Computed properties of Ga3SiCP3 (Pm)

Ga3SiCP3 was built from Ga3SiCN3 (Pm) by replacing N by P.

How was it computed?
The geometry is from r2SCAN (VASP, 520 eV cutoff) under symmetry constraints. Single-point runs followed with the hybrid HSE06 (VASP). Values from PBEsol (VASP) follow a separate relaxation.

Computing times, on virtual CPUs of a shared Intel Xeon server
Method | k-points | One run
r2SCAN (VASP) | 5×8×4 | not given
PBEsol (VASP) | 5×8×4 | not given
GLLB-SC (GPAW) | 5×8×4 | 2.1 min on 2 CPUs
MS-B86bl (VASP) | 5×8×4 | not given
B3LYP (VASP) | 3×4×3 | not given
HSE06 (VASP) | 3×4×3 | not given
RPA@r2SCAN (VASP) | n/a | not given
One run is the wall time to compute the 8-atom cell from scratch, at fixed geometry with those k-points, plus any analysis of its bands, orbitals and charges, which differs between methods. The RPA's time for a cell covers about twenty starts of its program, on the primitive cell and several k-meshes, which count as one run.

The formation energy's elemental references include diamond-cubic C and orthorhombic P.

What does the calculation predict?
Method | Band gap (eV) | Formation energy (eV/atom) | Volume per atom (Å³) | Bulk modulus (GPa)
r2SCAN | 0.47 | −0.199 | 17.27 | 107
HSE06 | 0.95 | n/a | n/a | n/a
PBEsol | 0.15 | −0.116 | 17.11 | 104

In r2SCAN the gap is direct; the valence edge is mainly P p; the conduction edge is mainly Si s and C s. The hybrid B3LYP in the program VASP disagrees on the band gap, giving 1.43 eV.

What is known of its stability?
At 0 K, PBEsol finds no imaginary vibration at the zone centre. The RPA's numerical error is about 5 meV per atom in a crystal with a clear gap and 15 in one without, or at times three times that, so it doesn't resolve smaller differences. In RPA@r2SCAN (VASP), at the r2SCAN geometry, this crystal's formation energy from the elements is −0.215 eV/atom.

Where are the atoms?
The crystal is monoclinic (Pm). Its primitive cell in extended XYZ format, in Å:
8
Lattice="6.0482 0 0.0354 0 3.5813 0 0.0007 0 6.3767" pbc="T T T"
C 0.708 0 2.195
P 3.802 0 0.081
P 3.876 1.791 3.118
P 0.767 1.791 5.203
Si 0.119 1.791 2.979
Ga 0.084 0 0.204
Ga 2.76 0 2.139
Ga 3.097 1.791 5.269